Relaxed structures: ScPb2NbO6

Shear strain was applied to ScPb2NbO6 between [010] and [001]. The strain is the decrease of the right angle between them, in hundredths of a radian. Indices refer to the conventional cell of the ordered crystal (Pmm2). On the tetragonal axes of the simpler crystal in which Sc and Nb aren't told apart, [001] is of the type <001> and [010] is of the type <100>. Only the atoms relaxed in the strained cells.

ScPb2NbO6 (Pmm2), unstable to distortion according to a learned potential, relaxed in PBE (Quantum ESPRESSO):
{"group": "Pmm2", "cell": {"a": 4.013, "b": 8.097, "c": 4.448}, "sites": [["Nb", "1c", 0.5, 0, 0.4198], ["O", "1a", 0, 0, 0.5004], ["O", "1b", 0, 0.5, 0.517], ["O", "1c", 0.5, 0, 0.0135], ["O", "1d", 0.5, 0.5, 0.9772], ["O", "2h", 0.5, 0.2381, 0.5156], ["Pb", "2g", 0, 0.2767, 0.8683], ["Sc", "1d", 0.5, 0.5, 0.424]]}

ScPb2NbO6 (Pmm2), +1.5% shear strain between [010] and [001], relaxed in PBE (Quantum ESPRESSO):
{"group": "Pm", "cell": {"a": 4.45, "b": 4.013, "c": 8.096, "beta": 90.86}, "sites": [["Nb", "1b", 0.4176, 0.5, 0.0016], ["O", "1a", 0.4977, 0, 0.992], ["O", "1a", 0.5187, 0, 0.498], ["O", "1b", 0.011, 0.5, 0.9964], ["O", "1b", 0.5076, 0.5, 0.2357], ["O", "1b", 0.5201, 0.5, 0.76], ["O", "1b", 0.9794, 0.5, 0.4896], ["Pb", "1a", 0.8561, 0, 0.7373], ["Pb", "1a", 0.8845, 0, 0.2891], ["Sc", "1b", 0.4268, 0.5, 0.5003]]}

ScPb2NbO6 (Pmm2), +3% shear strain between [010] and [001], relaxed in PBE (Quantum ESPRESSO):
{"group": "Pm", "cell": {"a": 4.451, "b": 4.013, "c": 8.097, "beta": 91.72}, "sites": [["Nb", "1b", 0.4174, 0.5, 0.0014], ["O", "1a", 0.4972, 0, 0.9903], ["O", "1a", 0.5189, 0, 0.4965], ["O", "1b", 0.0105, 0.5, 0.9946], ["O", "1b", 0.507, 0.5, 0.235], ["O", "1b", 0.5198, 0.5, 0.7595], ["O", "1b", 0.9801, 0.5, 0.4889], ["Pb", "1a", 0.8547, 0, 0.7411], ["Pb", "1a", 0.8862, 0, 0.2923], ["Sc", "1b", 0.4278, 0.5, 0.5004]]}

ScPb2NbO6 (Pmm2), +4.5% shear strain between [010] and [001], relaxed in PBE (Quantum ESPRESSO):
{"group": "Pm", "cell": {"a": 4.451, "b": 4.013, "c": 8.098, "beta": 92.58}, "sites": [["Nb", "1b", 0.4173, 0.5, 0.0011], ["O", "1a", 0.4969, 0, 0.9892], ["O", "1a", 0.5188, 0, 0.4951], ["O", "1b", 0.0103, 0.5, 0.9931], ["O", "1b", 0.5073, 0.5, 0.2345], ["O", "1b", 0.5191, 0.5, 0.7592], ["O", "1b", 0.9806, 0.5, 0.4891], ["Pb", "1a", 0.8542, 0, 0.7438], ["Pb", "1a", 0.8867, 0, 0.2945], ["Sc", "1b", 0.4285, 0.5, 0.5005]]}
